Relaxed structures: ZrSSe

One point defect at a time was put into ZrSSe: S vacancy; Se vacancy; Zr vacancy (next to 6 S). The perfect cell has 24 atoms. Its lattice was held, and the atoms relaxed.

ZrSSe (P-6m2), relaxed in PBE+D3(BJ) (GPAW):
{"group": "P-6m2", "cell": {"a": 3.594, "c": 12.201}, "sites": [["S", "2h", "1/3", "2/3", 0.3731], ["Se", "2g", 0, 0, 0.1393], ["Zr", "1b", 0, 0, 0.5], ["Zr", "1c", "1/3", "2/3", 0]]}

A neutral S vacancy in ZrSSe (P-6m2), 24-atom cell, relaxed in PBE+D3(BJ) (GPAW):
{"group": "P3m1", "cell": {"a": 7.189, "c": 12.201}, "sites": [["S", "1a", 0, 0, 0.5385], ["S", "3d", 0.0035, 0.5018, 0.6354], ["S", "3d", 0.008, 0.504, 0.3729], ["Se", "1b", "1/3", "2/3", 0.1456], ["Se", "1b", "1/3", "2/3", 0.8675], ["Se", "3d", 0.3271, 0.1635, 0.1425], ["Se", "3d", 0.3382, 0.1691, 0.8635], ["Zr", "1a", 0, 0, 0.9924], ["Zr", "1b", "1/3", "2/3", 0.5044], ["Zr", "3d", 0.0003, 0.5002, 0.0076], ["Zr", "3d", 0.3804, 0.1902, 0.5042]]}

A neutral Se vacancy in ZrSSe (P-6m2), 24-atom cell, relaxed in PBE+D3(BJ) (GPAW):
{"group": "P3m1", "cell": {"a": 7.189, "c": 12.201}, "sites": [["S", "1c", "2/3", "1/3", 0.3683], ["S", "1c", "2/3", "1/3", 0.6215], ["S", "3d", 0.1627, 0.3254, 0.3729], ["S", "3d", 0.1695, 0.339, 0.6271], ["Se", "1a", 0, 0, 0.9039], ["Se", "3d", 0.5009, 0.0018, 0.1416], ["Se", "3d", 0.5025, 0.0049, 0.8538], ["Zr", "1a", 0, 0, 0.513], ["Zr", "1c", "2/3", "1/3", 0.0001], ["Zr", "3d", 0.0002, 0.5001, 0.494], ["Zr", "3d", 0.1865, 0.3731, 0.9953]]}

A neutral Zr vacancy (next to 6 S) in ZrSSe (P-6m2), 24-atom cell, relaxed in PBE+D3(BJ) (GPAW):
{"group": "P-6m2", "cell": {"a": 7.189, "c": 12.201}, "sites": [["S", "2i", "2/3", "1/3", 0.3647], ["S", "6n", 0.1497, 0.2994, 0.4104], ["Se", "2g", 0, 0, 0.1409], ["Se", "6n", 0.0015, 0.5007, 0.1402], ["Zr", "1e", "2/3", "1/3", 0], ["Zr", "3j", 0.1669, 0.3337, 0], ["Zr", "3k", 0.513, 0.0261, 0.5]]}
